Trigonal Ti3Co3Cu4 from first principles

The starting structure is that of Ti (P6_3/mmc), with 2/5 of the Ti replaced by Cu and 3/10 of the Ti replaced by Co in one ordered arrangement.

How was it computed?
Structure relaxed by PBEsol in the program VASP. Also run on that structure: r2SCAN (VASP). Relaxed separately: the machine-learned potential PET-OMat-S.

Computing times, on virtual CPUs of a shared Intel Xeon server
Method | k-points | One run
PBEsol (VASP) | 14×14×2 | not given
r2SCAN (VASP) | 14×14×2 | not given
PET-OMat-S | n/a | under 1 s on 1 CPU
PBEsol+DMFT (w2dynamics) | 18×18×2 | 26 min on 16 CPUs
One run is the wall time to compute the 10-atom cell from scratch, at fixed geometry with those k-points, plus any analysis of its bands, orbitals and charges, which differs between methods. DMFT's k-points and times are for primitive cells, which can have fewer atoms, and one run covers its bands and all the iterations of its loop.

A machine-learned potential finds that this structure, once disturbed, distorts and gains at least 104 meV per atom. The density of states is a broadened average over interpolated bands, and can be 20% or more from the value at the Fermi level itself. The spins were started parallel, and another order may lie lower.

Where are the atoms?
data_Ti3Co3Cu4
_symmetry_space_group_name_H-M 'P3m1'
_symmetry_Int_Tables_number 156
_cell_length_a 2.565
_cell_length_b 2.565
_cell_length_c 21.689
_cell_angle_alpha 90
_cell_angle_beta 90
_cell_angle_gamma 120
loop_
_atom_site_label
_atom_site_fract_x
_atom_site_fract_y
_atom_site_fract_z
Ti1 0.3333 0.6667 0.0538
Ti2 0.3333 0.6667 0.4426
Ti3 0.3333 0.6667 0.655
Co1 0.6667 0.3333 0.1565
Co2 0.3333 0.6667 0.2427
Co3 0.3333 0.6667 0.8544
Cu1 0.6667 0.3333 0.3374
Cu2 0.6667 0.3333 0.5488
Cu3 0.6667 0.3333 0.7602
Cu4 0.6667 0.3333 0.9486

What does the calculation predict?
Property | Method and value
Formation energy (eV/atom) | PBEsol gives 0.125, PET-OMat-S gives 0.123
Spin moment per atom (μB) | PBEsol gives 0.46, r2SCAN gives 0.54
Volume per atom (Å³) | PBEsol gives 12.35, PET-OMat-S gives 12.91
Density of states at E_F (states/eV per atom) | PBEsol gives 0.97, r2SCAN gives 0.73

It has no band gap in PBEsol, and the states at the Fermi level are mainly Co d and Ti d. Dynamical mean-field theory (PBEsol+DMFT in w2dynamics; U = 7.3 eV and J = 0.88 eV on Co d; U = 3.7 eV and J = 0.57 eV on Ti d) describes the paramagnet at 600 K. Such results depend on U and J. The paramagnet is a metal whose quasiparticles are damped, so its mass enhancement is rough. It has a mass enhancement of 2.0 and unscreened d moments of up to 1.1 μB.

What is known of its stability?
At 0 K, PET-OMat-S finds a vibration that is very soft or unstable. In PBEsol it is unstable against its elements.